Relaxed structures: LuAuSn

A uniaxial stress strained LuAuSn along [001]. Positive strain is tensile. The atoms and the rest of the lattice relaxed, so that the only stress is the imposed one.

LuAuSn (F-43m), -1.6% uniaxial strain along [001], relaxed in PBE (VASP):
{"group": "I-4m2", "cell": {"a": 4.725, "c": 6.541}, "sites": [["Au", "2d", 0, 0.5, 0.75], ["Lu", "2b", 0, 0, 0.5], ["Sn", "2a", 0, 0, 0]]}

LuAuSn (F-43m), -0.8% uniaxial strain along [001], relaxed in PBE (VASP):
{"group": "I-4m2", "cell": {"a": 4.712, "c": 6.594}, "sites": [["Au", "2d", 0, 0.5, 0.75], ["Lu", "2b", 0, 0, 0.5], ["Sn", "2a", 0, 0, 0]]}

LuAuSn (F-43m), +0.8% uniaxial strain along [001], relaxed in PBE (VASP):
{"group": "I-4m2", "cell": {"a": 4.688, "c": 6.7}, "sites": [["Au", "2d", 0, 0.5, 0.75], ["Lu", "2b", 0, 0, 0.5], ["Sn", "2a", 0, 0, 0]]}

LuAuSn (F-43m), +1.6% uniaxial strain along [001], relaxed in PBE (VASP):
{"group": "I-4m2", "cell": {"a": 4.676, "c": 6.753}, "sites": [["Au", "2d", 0, 0.5, 0.75], ["Lu", "2b", 0, 0, 0.5], ["Sn", "2a", 0, 0, 0]]}

LuAuSn (F-43m), +1.6% uniaxial strain along [001], other dimensions held, relaxed in PBE (VASP):
{"group": "I-4m2", "cell": {"a": 4.7, "c": 6.753}, "sites": [["Au", "2d", 0, 0.5, 0.75], ["Lu", "2b", 0, 0, 0.5], ["Sn", "2a", 0, 0, 0]]}
